Relaxed structures: Cu2InAlO4

Biaxial strain was applied to Cu2InAlO4 in the (10-10) plane. Positive strain is tensile. The atoms and the rest of the lattice relaxed, so that the only stress is the imposed one.

Cu2InAlO4 (P-3m1), -1.5% biaxial strain in the (10-10) plane, relaxed in PBEsol (Quantum ESPRESSO) (doubtful):
{"group": "C2/m", "cell": {"a": 5.385, "b": 3.017, "c": 11.347, "beta": 90.14}, "sites": [["Al", "2c", 0, 0, 0.5], ["Cu", "4i", 0.1665, 0.5, 0.7383], ["In", "2a", 0, 0, 0], ["O", "4i", 0.1649, 0.5, 0.578], ["O", "4i", 0.17, 0.5, 0.8981]]}

Cu2InAlO4 (P-3m1), +1.5% biaxial strain in the (10-10) plane, relaxed in PBEsol (Quantum ESPRESSO) (doubtful):
{"group": "C2/m", "cell": {"a": 5.224, "b": 3.109, "c": 11.692, "beta": 90.29}, "sites": [["Al", "2c", 0, 0, 0.5], ["Cu", "4i", 0.1668, 0.5, 0.2615], ["In", "2a", 0, 0, 0], ["O", "4i", 0.1639, 0.5, 0.1027], ["O", "4i", 0.1679, 0.5, 0.4209]]}

Cu2InAlO4 (P-3m1), +3% biaxial strain in the (10-10) plane, relaxed in PBEsol (Quantum ESPRESSO) (doubtful):
{"group": "C2/m", "cell": {"a": 5.16, "b": 3.155, "c": 11.865, "beta": 90.64}, "sites": [["Al", "2c", 0, 0, 0.5], ["Cu", "4i", 0.1669, 0.5, 0.2613], ["In", "2a", 0, 0, 0], ["O", "4i", 0.1618, 0.5, 0.1029], ["O", "4i", 0.1687, 0.5, 0.4205]]}

Cu2InAlO4 (P-3m1), +3% biaxial strain in the (10-10) plane, other dimensions held, relaxed in PBEsol (Quantum ESPRESSO) (doubtful):
{"group": "C2/m", "cell": {"a": 5.306, "b": 3.155, "c": 11.865, "beta": 90.0}, "sites": [["Al", "2c", 0, 0, 0.5], ["Cu", "4i", 0.1676, 0.5, 0.739], ["In", "2a", 0, 0, 0], ["O", "4i", 0.1637, 0.5, 0.8981], ["O", "4i", 0.1695, 0.5, 0.5791]]}
